Computed properties of Ag3Pt5 (Amm2)

This crystal was modelled from Au (Cmcm) by replacing 37.5% of the Au by Ag in an ordered pattern, then replacing Au by Pt.

Method
The geometry is from r2SCAN (our DFT code, 500 eV cutoff) under symmetry constraints. Values from the hybrid HSE06 (our DFT code) and PBEsol (our DFT code) follow a separate relaxation.

Computing times, on virtual CPUs of a shared AMD EPYC server
Method | k-points | One run
r2SCAN (our DFT code) | 8×8×8 | 2.5 min on 1 CPU
PBEsol (our DFT code) | 8×8×8 | 86 s on 1 CPU
M11-L (VASP) | 8×8×8 | not given
r2SCAN+rVV10+SOC (our DFT code) | 8×8×8 | 1.9 min on 4 CPUs
HSE06 (our DFT code) | 7×7×7 | 88 s on 8 CPUs
One run is the wall time to compute the 8-atom cell from scratch, at fixed geometry with those k-points, plus any analysis of its bands, orbitals and charges, which differs between methods.

HSE06 tends to make a metal's bands too wide and its moments too large, so a GGA is often nearer to measurement. The density of states is a broadened average over interpolated bands, and can be 20% or more from the value at the Fermi level itself.

Structure
The crystal is orthorhombic (Amm2). Its primitive cell in JSON:
{"lattice_angstrom": [[0.0, 0.0, 4.6909], [2.863, -4.8551, 0.0], [2.7732, 4.8033, 0.0]], "species": ["Ag", "Ag", "Ag", "Pt", "Pt", "Pt", "Pt", "Pt"], "fractional": [[0.25, 0.4061, 0.078], [0.25, 0.3974, 0.5737], [0.75, 0.1006, 0.4253], [0.25, 0.8993, 0.0671], [0.25, 0.8993, 0.5822], [0.75, 0.0896, 0.9198], [0.75, 0.6039, 0.4228], [0.75, 0.6039, 0.9311]]}

Properties
Property | Method and value
Formation energy (eV/atom) | r2SCAN gives 0.037, HSE06 gives 0.032, PBEsol gives 0.069
Volume per atom (Å³) | r2SCAN gives 15.96, HSE06 gives 15.94, PBEsol gives 15.57
Bulk modulus (GPa) | PBEsol gives 210
Density of states at E_F (states/eV per atom) | r2SCAN gives 0.68, HSE06 gives 0.43, PBEsol gives 0.79
Shear modulus (GPa) | PBEsol gives 58
Debye temperature from elasticity (K) | PBEsol gives 245

It has no band gap in r2SCAN, and the states at the Fermi level are mainly Pt d. It has none in HSE06 either. The machine-learned potential MACE-MPA-0 disagrees on the bulk modulus, giving 151 GPa.

Stability
At 0 K, r2SCAN finds no imaginary vibration at the zone centre. In r2SCAN it is unstable against its elements.